Computed properties of Pb3GeO (Pm-3m)

This crystal was built from Ca3GeO (Pm-3m) by replacing Ca by Pb.

Method
Structure relaxed by r2SCAN in our DFT code. Relaxed separately: PBEsol (our DFT code) and the machine-learned potential MACE-MPA-0.

Computing times, on virtual CPUs of a shared AMD EPYC server
Method | k-points | One run
r2SCAN (our DFT code) | 9×9×9 | 23 s on 1 CPU
r2SCAN (GPAW) | 9×9×9 | not given
PBEsol (our DFT code) | 9×9×9 | 21 s on 1 CPU
rMGGAC (VASP) | 9×9×9 | not given
r2SCAN (our DFT code, second run) | 9×9×9 | 81 s on 1 CPU
HSE06 (our DFT code) | 9×9×9 | 30 s on 8 CPUs
MACE-MPA-0 | n/a | under 1 s on 1 CPU
One run is the wall time to compute the 5-atom cell from scratch, at fixed geometry with those k-points, plus any analysis of its bands, orbitals and charges, which differs between methods.

A machine-learned potential finds that this structure, once disturbed, distorts and gains at least 61 meV per atom. The density of states is a broadened average over interpolated bands, and can be 20% or more from the value at the Fermi level itself.

Structure
data_Pb3GeO
_symmetry_space_group_name_H-M 'Pm-3m'
_symmetry_Int_Tables_number 221
_cell_length_a 4.977
_cell_length_b 4.977
_cell_length_c 4.977
_cell_angle_alpha 90
_cell_angle_beta 90
_cell_angle_gamma 90
loop_
_atom_site_label
_atom_site_fract_x
_atom_site_fract_y
_atom_site_fract_z
O1 0.5 0.5 0.5
Pb1 0 0.5 0.5
Ge1 0 0 0

Properties
Property | Method and value
Formation energy (eV/atom) | r2SCAN gives −0.177, PBEsol gives −0.196, MACE-MPA-0 gives −0.253
Volume per atom (Å³) | r2SCAN gives 24.65, PBEsol gives 23.99, MACE-MPA-0 gives 25.20
Bulk modulus (GPa) | PBEsol gives 63, MACE-MPA-0 gives 70
Density of states at E_F (states/eV per atom) | r2SCAN gives 0.24, PBEsol gives 0.27
Shear modulus (GPa) | PBEsol gives 21, MACE-MPA-0 gives 16
Debye temperature from elasticity (K) | PBEsol gives 168, MACE-MPA-0 gives 149

It has no band gap in r2SCAN, and the states at the Fermi level are mainly Pb p and Ge p. It has none in HSE06 either. With 11×11×11 k-points in place of 9×9×9, r2SCAN gives a density of states at E_F of 0.27 states/eV per atom.

Stability
At 0 K, PBEsol finds a vibration that is very soft or unstable.